Crystal record: Ba2NiSbO6 (Fm-3m)

The starting structure is that of Sr2MnSbO6 (I4mm), with Mn replaced by Ni, and Sr replaced by Ba.

Method
VASP relaxed the atoms and the lattice in PBE+U, with PBE PAW potentials (O, Ni_pv, Sb, Ba_sv_GW), a 520 eV cutoff, Gaussian smearing of 0.05 eV, U = 6.2 eV on Ni d and 5×5×5 k-points along the computed cell's own vectors. r2SCAN was run once at that geometry, with no U, from the same starting spins. The spins are collinear and spin–orbit coupling is left out, so no moment has an orbital part. An atom's moment is the part within a sphere round it, so the atoms' moments needn't add up to the cell's. In a test, such moments on V to Ni lay typically 0.2 to 0.4 μB from measured ordered moments. In a test, a search of spin orders like the one below ended with antiparallel spins for three in four known antiferromagnets, and with parallel ones for seven in eight ferromagnets.

Computing times, on virtual CPUs of a shared Intel Xeon server
Method | k-points | Work | Runs | Total CPU time
PBE+U (VASP) | 5×5×5 | 1 cell of 10 atoms, relaxed | 16 | 5.8 h
r2SCAN (VASP) | 5×5×5 | 1 cell of 10 atoms, fixed geometry | 1 | 4.6 min
A total includes any relaxation, mostly from another method's geometry, and further runs for band edges, spin states, other properties or references, whose cells and meshes can differ.

In a metal, r2SCAN tends to overstate moments. The PBE+U formation energy is against the pure elements, each relaxed by the same method but with no U on Ni. It includes the fitted corrections of Wang et al. (2021) that the Materials Project uses: −0.687 eV for each O and −2.541 eV for each Ni. In a test on known compounds, such values lay typically 0.05 eV per atom from measured enthalpies, and over 0.18 in one case of ten. It doesn't show whether the crystal is stable against other compounds.

Results
Property | Method and value
Net spin moment of the 10-atom cell | PBE+U gives 2.99 μB, r2SCAN gives 2.94 μB
Formation energy | PBE+U gives −2.273 eV/atom
Volume | PBE+U gives 14.05 Å³ per atom

In PBE+U the state given has parallel spins, and no gap or one of under 0.1 eV. Its spins started with sizes of 3 μB on Ni. The crystal was first relaxed from a start with parallel spins, and two other patterns of signs were then tried at that geometry. The first state is the one given. The nearest other had antiparallel spins that cancel, and lay 10 meV per atom of Ni above it. An order that wasn't tried may lie lower. The relaxation kept the symmetry of the atoms and their starting spins. Any distortions of under 0.02 Å were then averaged out. The crystal started in the space group I4mm and ended in Fm-3m.

Structure
The crystal is cubic (Fm-3m). Its 10-atom cell in JSON:
{"lattice_angstrom": [[-2.9179, 2.9179, 4.1266], [2.9179, -2.9179, 4.1266], [2.9179, 2.9179, -4.1266]], "species": ["O", "O", "O", "O", "O", "O", "Ni", "Sb", "Ba", "Ba"], "fractional": [[0.5019, 0.5019, 0.0], [0.5019, 0.0149, 0.0], [0.0149, 0.0149, 0.513], [0.0149, 0.5019, 0.0], [0.0149, 0.0149, 0.0], [0.5019, 0.5019, 0.487], [0.7584, 0.7584, 0.0], [0.2584, 0.2584, 0.0], [0.0084, 0.5084, 0.5], [0.5084, 0.0084, 0.5]]}

Spin moments in μB, in the same order of atoms:
PBE+U: 0.17 0.17 0.17 0.17 0.17 0.17 1.80 0.02 0.00 0.00
r2SCAN: 0.16 0.16 0.16 0.16 0.16 0.16 1.83 0.04 0.00 0.00